Monoclinic NaO2I from first principles

NaO2I was modelled from NaO2Cl (C2/c) by replacing Cl by I.

How was it computed?
The geometry is from PBEsol (VASP, 520 eV cutoff) under symmetry constraints. Single-point runs followed with the hybrid HSE06 (VASP). Values from the machine-learned potential MACE-MPA-0 follow a separate relaxation.

Computing times, on virtual CPUs of a shared Intel Xeon server
Method | k-points | One run
PBEsol (VASP) | 6×6×5 | 3.4 min on 1 CPU
r2SCAN (VASP) | 6×6×5 | 3.6 min on 1 CPU
v2-sregTM (VASP) | 6×6×5 | 3 min on 1 CPU
HSE06 (VASP) | 4×4×3 | 3.1 min on 16 CPUs
MACE-MPA-0 | n/a | under 1 s on 1 CPU
One run is the wall time to compute the 8-atom cell from scratch, at fixed geometry with those k-points, plus any analysis of its bands, orbitals and charges, which differs between methods. Semilocal runs correct the energies, forces and stresses of HSE06 (VASP) for a coarse k-mesh, and a single run's time leaves them out.

Spin-orbit coupling is left out of the properties listed below, though the crystal holds I. The formation energy's elemental references include the I2 molecule. The HSE06 k-mesh is coarse, which can put its gap about 0.05 eV off.

Where are the atoms?
The crystal is monoclinic (C2/c). Its primitive cell in POSCAR format:
NaO2I
1.0
3.326 -3.2889 -0.1298
3.326 3.2889 -0.1298
-3.1515 0 6.0328
O Na I
4 2 2
Direct
0.9826 0.3404 0.1655
0.0174 0.6596 0.8345
0.6596 0.0174 0.3345
0.3404 0.9826 0.6655
0.8755 0.1245 0.75
0.1245 0.8755 0.25
0.3656 0.6344 0.75
0.6344 0.3656 0.25

What does the calculation predict?
Property | PBEsol | HSE06 | MACE-MPA-0
Band gap (eV) | 0.73 | 2.03 | n/a
Formation energy (eV/atom) | −0.908 | n/a | −0.931
Volume per atom (Å³) | 16.16 | n/a | 18.37
Bulk modulus (GPa) | 32 | n/a | 23
Harmonic-mean electron mass (m_e) | 0.554 | 0.482 | n/a

In PBEsol the gap is direct; the valence edge is mainly O p and I p; the conduction edge is mainly I p and O p.

What is known of its stability?
At 0 K, PBEsol finds no imaginary vibration at the zone centre.